Relaxed structures: CaF2

In CaF2, one Ca atom in 8 was replaced by Ce, Gd or Er. All runs used one cell of 24 atoms, in which the atoms and the lattice relaxed.

CaF2 (Pnma), relaxed in PBEsol:
{"group": "Pnma", "cell": {"a": 5.904, "b": 3.564, "c": 6.952}, "sites": [["Ca", "4c", 0.2495, 0.75, 0.6084], ["F", "4c", 0.0183, 0.75, 0.3373], ["F", "4c", 0.1421, 0.75, 0.9243]]}

Ce substituting for Ca in CaF2 (Pnma), 1 in 8, spin-polarized, relaxed in PBEsol:
24
Lattice="-5.9927 3.5979 -0.0649 5.9927 3.5979 0.0649 -0.0763 -3.5979 -7.0462" pbc="T T T"
F 0.795 -0.89 -6.501
F 0.795 2.689 -6.501
Ca -1.567 -0.899 -6.301
Ca -1.567 2.698 -6.301
F 2.83 0.899 -5.955
F -3.163 0.899 -5.912
F -0.15 0.899 -4.673
F -0.148 4.497 -4.661
Ca 1.423 -0.897 -4.29
Ca 1.423 2.696 -4.29
F 3.749 2.627 -4.078
F -2.244 2.77 -4.143
F -3.944 0.899 -3.075
F 2.044 0.899 -2.953
Ce -1.579 0.899 -2.68
Ca -1.542 4.497 -2.746
F 0.087 -0.989 -2.386
F 0.087 2.788 -2.386
F -2.846 2.767 -1.198
F 3.147 2.63 -1.133
Ca 1.571 0.899 -0.693
Ca 1.485 4.497 -0.747
F -0.852 4.497 -0.503
F -0.75 0.899 -0.45

Gd substituting for Ca in CaF2 (Pnma), 1 in 8, spin-polarized, relaxed in PBEsol:
24
Lattice="-5.9614 3.5879 -0.0553 5.9614 3.5879 0.0553 -0.0648 -3.5879 -7.0048" pbc="T T T"
F 0.806 -0.894 -6.465
F 0.806 2.688 -6.465
Ca -1.535 -0.895 -6.252
Ca -1.535 2.689 -6.252
F -3.127 0.897 -5.893
F 2.822 0.897 -5.858
F -0.177 0.897 -4.643
F -0.165 4.485 -4.65
Ca 1.424 -0.889 -4.259
Ca 1.424 2.683 -4.259
F -2.209 2.711 -4.067
F 3.753 2.671 -4.012
F -3.916 0.897 -3.026
F 2.073 0.897 -2.936
Gd -1.566 0.897 -2.679
Ca -1.521 4.485 -2.742
F 0.042 -0.915 -2.397
F 0.042 2.709 -2.397
F -2.813 2.685 -1.203
F 3.148 2.697 -1.148
Ca 1.551 0.897 -0.711
Ca 1.507 4.485 -0.723
F -0.778 0.897 -0.491
F -0.834 4.485 -0.53

Er substituting for Ca in CaF2 (Pnma), 1 in 8, spin-polarized, relaxed in PBEsol:
24
Lattice="-5.9244 3.5822 -0.0181 5.9244 3.5822 0.0181 -0.0211 -3.5822 -6.9782" pbc="T T T"
F 0.83 -0.89 -6.446
F 0.83 2.681 -6.446
Ca -1.502 -0.899 -6.232
Ca -1.502 2.69 -6.232
F -3.079 0.896 -5.854
F 2.842 0.896 -5.858
F -0.114 0.896 -4.625
F -0.117 4.478 -4.627
Ca 1.456 -0.893 -4.24
Ca 1.456 2.684 -4.24
F -2.149 2.713 -4.043
F 3.775 2.66 -4.025
F -3.84 0.896 -2.984
F 2.095 0.896 -2.939
Er -1.503 0.896 -2.706
Ca -1.486 4.478 -2.738
F 0.09 -0.932 -2.357
F 0.09 2.723 -2.357
F -2.841 2.673 -1.156
F 3.083 2.7 -1.138
Ca 1.507 0.896 -0.729
Ca 1.474 4.478 -0.75
F -0.799 0.896 -0.494
F -0.85 4.478 -0.523
